Orthorhombic Ag2CuPS4 from first principles

This crystal was built from Ag2CuPS4 (I-4) by rearranging the Cu and Ag atoms into a pattern of space group Aem2.

How was it computed?
HSE06: hybrid DFT (VASP), gave the structure
r2SCAN: meta-GGA DFT (VASP), relaxed for itself
MACE-MPA-0: machine-learned potential, relaxed for itself

Computing times, on virtual CPUs of a shared Intel Xeon server
Method | k-points | One run
HSE06 (VASP) | 3×3×2 | 12 min on 16 CPUs
r2SCAN (VASP) | 4×4×3 | 3.8 min on 8 CPUs
DD-RSH-CAM (VASP) | 2×2×2 | 3.5 min on 12 CPUs
MACE-MPA-0 | n/a | under 1 s on 1 CPU
One run is the wall time to compute the 16-atom cell from scratch, at fixed geometry with those k-points, plus any analysis of its bands, orbitals and charges, which differs between methods. One run of DD-RSH-CAM (VASP) leaves out the run for its permittivity. Semilocal runs correct the energies, forces and stresses of HSE06 (VASP) for a coarse k-mesh, and a single run's time leaves them out.

The formation energy's elemental references include orthorhombic P and the S8 molecule. The HSE06 k-mesh is coarse, which can put its gap about 0.05 eV off.

Where are the atoms?
The crystal is orthorhombic (Aem2). Its primitive cell in extended XYZ format, in Å:
16
Lattice="-2.797 2.797 -5.1073 2.797 -2.797 -5.1073 -5.6807 -5.6807 0" pbc="T T T"
P -5.719 -2.922 -7.66
P 0.038 -2.759 -7.66
S -4.053 -6.85 -3.87
S -3.989 -1.192 -3.609
S -4.153 -4.598 -1.347
S -1.083 -1.528 -6.455
S -1.692 -4.489 -3.609
S -1.628 1.169 -3.87
S -4.598 -4.153 -6.455
S -1.528 -1.083 -1.347
Cu 0 0 -5.057
Cu 0 0 -10.164
Ag -2.84 -2.84 -0.091
Ag -2.84 -2.84 -5.198
Ag -5.705 -2.908 -2.555
Ag 0.024 -2.773 -2.555

What does the calculation predict?
Property | HSE06 | r2SCAN | MACE-MPA-0
Band gap (eV) | 2.34 | 1.48 | n/a
Formation energy (eV/atom) | −0.311 | −0.307 | −0.218
Volume per atom (Å³) | 20.29 | 19.87 | 20.46
Bulk modulus (GPa) | n/a | n/a | 56

In HSE06 the gap is indirect; the conduction edge is mainly S s and Ag s.

What is known of its stability?
At 0 K, MACE-MPA-0 finds no imaginary vibration in a supercell of 64 atoms.